Computed properties of Ca2CdZnO4 (Pm)

Ca2CdZnO4 was derived from Mg2CdZnO4 (Pm; itself made from ZnO by substitution) by replacing Mg by Ca.

The geometry is from PBE (VASP, 520 eV cutoff) under symmetry constraints. Single-point runs followed with the hybrid HSE06@PBE (GPAW).

Computing times, on virtual CPUs of a shared server
Method | k-points | One run
PBE (VASP) | 5×8×5 | not given
HSE06@PBE (GPAW) | 3×5×3 | 3.6 min on 4 CPUs
One run is the wall time to compute the 8-atom cell from scratch, at fixed geometry with those k-points, plus any analysis of its bands, orbitals and charges, which differs between methods.

The crystal is monoclinic (Pm). Its primitive cell in fractional coordinates:
a, b, c = 5.624, 3.654, 6.28 Å; α, β, γ = 90°, 89.97°, 90°
O 0.1005 0.5 0.8248
O 0.5969 0 0.654
O 0.1539 0 0.3165
O 0.6084 0.5 0.2032
Ca 0.5018 0.5 0.8455
Ca 0.0017 0 0.6458
Zn 0.5082 0 0.3446
Cd 0.0075 0.5 0.1654

Ca has 4 O at 2.22 to 2.33 Å; Zn has 4 O at 2.00 to 2.11 Å; Cd has 4 O at 2.20 to 2.26 Å.

Band gap (eV): PBE gives 1.51, HSE06@PBE gives 2.88
Formation energy (eV/atom): PBE gives −2.014
Volume per atom (Å³): PBE gives 16.13
Harmonic-mean electron mass (m_e): PBE gives 0.335
Harmonic-mean hole mass (m_e): PBE gives 1.35

In PBE the gap is indirect; the valence edge is mainly O p. The machine-learned potential MACE-MPA-0 has no result, as it relaxes the crystal to another structure.